Orthorhombic Pr2Ni3Ga7Si2 from first principles

The starting structure is that of Dy2Co3Ga9 (Cmcm), with Dy replaced by Pr, Co replaced by Ni, and the Ga on one of its sites replaced by Si.

Method
VASP relaxed the atoms and the lattice in PBE, with PBE PAW potentials (Si, Ni_pv, Ga_d, Pr_3), a 520 eV cutoff, Gaussian smearing of 0.1 eV and 4×4×3 k-points along the computed cell's own vectors. The spins are collinear and spin–orbit coupling is left out, so no moment has an orbital part. An atom's moment is the part within a sphere round it, so the atoms' moments needn't add up to the cell's.

Computing times, on virtual CPUs of a shared Intel Xeon server
Method | k-points | Work | Runs | Total CPU time
PBE (VASP) | 4×4×3 | 1 cell of 28 atoms, relaxed | 4 | 7.1 h
A total includes any relaxation, mostly from another method's geometry, and further runs for band edges, spin states, other properties or references, whose cells and meshes can differ.

The 4f electrons of Pr are frozen in the core, as in Pr³⁺, so no computed moment includes theirs. By Hund's rules the free ion has 3.2 μB, from spin and orbit together, and a crystal's field can lower that. The PBE formation energy is against the pure elements, each relaxed by the same method, and has no fitted corrections. In a test on known compounds, such values lay typically 0.05 eV per atom from measured enthalpies, and over 0.18 in one case of ten. It doesn't show whether the crystal is stable against other compounds.

Structure
The crystal is orthorhombic (Cmcm). Its 28-atom cell in POSCAR format:
Pr2Ni3Ga7Si2
1.0
6.4606 -3.7592 0
6.4606 3.7592 0
0 0 9.6572
Si Ni Ga Pr
4 6 14 4
Direct
0.3428 0.4567 0.25
0.4567 0.3428 0.75
0.6572 0.5433 0.75
0.5433 0.6572 0.25
0 0 0
0 0 0.5
0.3364 0.3364 0
0.3364 0.3364 0.5
0.6636 0.6636 0
0.6636 0.6636 0.5
0.9959 0.3319 0.9327
0.3319 0.9959 0.0673
0.9959 0.3319 0.5673
0.3319 0.9959 0.4327
0.0041 0.6681 0.0673
0.6681 0.0041 0.9327
0.0041 0.6681 0.4327
0.6681 0.0041 0.5673
0.3345 0.6655 0.9419
0.6655 0.3345 0.0581
0.3345 0.6655 0.5581
0.6655 0.3345 0.4419
0.8771 0.1229 0.75
0.1229 0.8771 0.25
0.9979 0.3405 0.25
0.3405 0.9979 0.75
0.0021 0.6595 0.75
0.6595 0.0021 0.25

Spin moments in μB, without the 4f electrons of Pr, in the same order of atoms:
PBE: 0.00 0.00 0.00 0.00 0.00 0.00 0.00 0.00 0.00 0.00 0.00 0.00 0.00 0.00 0.00 0.00 0.00 0.00 0.00 0.00 0.00 0.00 0.00 0.00 0.00 0.00 0.00 0.00

Results
Net spin moment of the 28-atom cell, without the 4f electrons of Pr: PBE gives 0.00 μB
Formation energy: PBE gives −0.414 eV/atom
Volume: PBE gives 16.75 Å³ per atom

In PBE the state given has no atom with a moment of 0.1 μB or more, and no gap or one of under 0.1 eV. Its spins started with sizes of 1.5 μB on Ni. The crystal was first relaxed from a start with parallel spins, and two other patterns of signs were then tried at that geometry. Both ended with much the same moments as the first. An order that wasn't tried may lie lower. The relaxation kept the symmetry of the atoms and their starting spins. Any distortions of under 0.02 Å were then averaged out.